Computed properties of Hf2ZnGa (Amm2)

The starting structure is a calculated one from the Alexandria database (agm003623917).

The geometry is from r2SCAN (our DFT code, 500 eV cutoff) under symmetry constraints. Values from PBEsol (our DFT code) follow a separate relaxation.

Computing times, on virtual CPUs of a shared Intel Xeon server
Method | k-points | One run
r2SCAN (our DFT code) | 9×11×11 | 3.6 min on 1 CPU
r2SCAN (VASP) | 9×11×11 | not given
PBEsol (our DFT code) | 9×11×11 | 2 min on 1 CPU
r2SCAN+SOC (our DFT code) | 9×11×11 | 3.8 min on 2 CPUs
HSE06 (our DFT code) | 7×9×9 | 1.8 min on 6 CPUs
HISS (our DFT code) | 7×9×9 | 1.9 min on 6 CPUs
One run is the wall time to compute the 4-atom cell from scratch, at fixed geometry with those k-points, plus any analysis of its bands, orbitals and charges, which differs between methods.

The plasma energy is the unscreened one, from the bands' slopes on the Fermi surface, which was sampled on a fine grid of its own, and not on the k-mesh. It is not the plasmon's energy, which is shifted by transitions between bands. Among metals that have been measured, Drude fits to optical data mostly come within 10% of such values for simple and noble metals. They are up to about 40% lower for transition metals and their compounds, and lower still for strongly correlated ones. The mean over directions is a root mean square. Spin-orbit coupling can matter with Hf: in tests on metals with 5d elements, it lowered the plasma energy by 5% typically and 17% at most. The product ρλ of resistivity and mean free path follows from the Fermi surface alone, which was sampled on a fine grid of its own, and not on the k-mesh. It assumes one mean free path λ for all electrons, and gives neither ρ nor λ by itself. The smaller it is, the less resistivity a thin film's or wire's surfaces add. As a guide to real films it is rough: among metals that have been measured, fits to resistivity against thickness match it for some, and are larger for most, at times tenfold. The mean over directions is a harmonic one. Spin-orbit coupling can matter with Hf: in tests on W and Pt, it raised ρλ by 10 to 25%.

The crystal is orthorhombic (Amm2). Its primitive cell in JSON:
{"lattice_angstrom": [[4.0517, 0.0, 0.0], [0.0, 1.6871, 5.3218], [0.0, -1.6871, 5.3218]], "species": ["Zn", "Ga", "Hf", "Hf"], "fractional": [[0.0, 0.2621, 0.2621], [0.5, 0.4037, 0.4037], [0.0, 0.9958, 0.9958], [0.5, 0.6724, 0.6724]]}

At 0 K, PBEsol finds an imaginary vibration in a supercell of 192 atoms, which may only come from too few k-points.

Property | r2SCAN | PBEsol
Formation energy (eV/atom) | −0.404 | −0.375
Volume per atom (Å³) | 18.19 | 17.85
Drude plasma energy (mean over directions), in eV | 4.90 | 4.75
Resistivity times mean free path, ρλ (mean over directions), in 10⁻¹⁶ Ω m² | 11.3 | 10.9

It has no band gap in r2SCAN, and the states at the Fermi level are mainly Hf d. It has none in HSE06 or HISS either.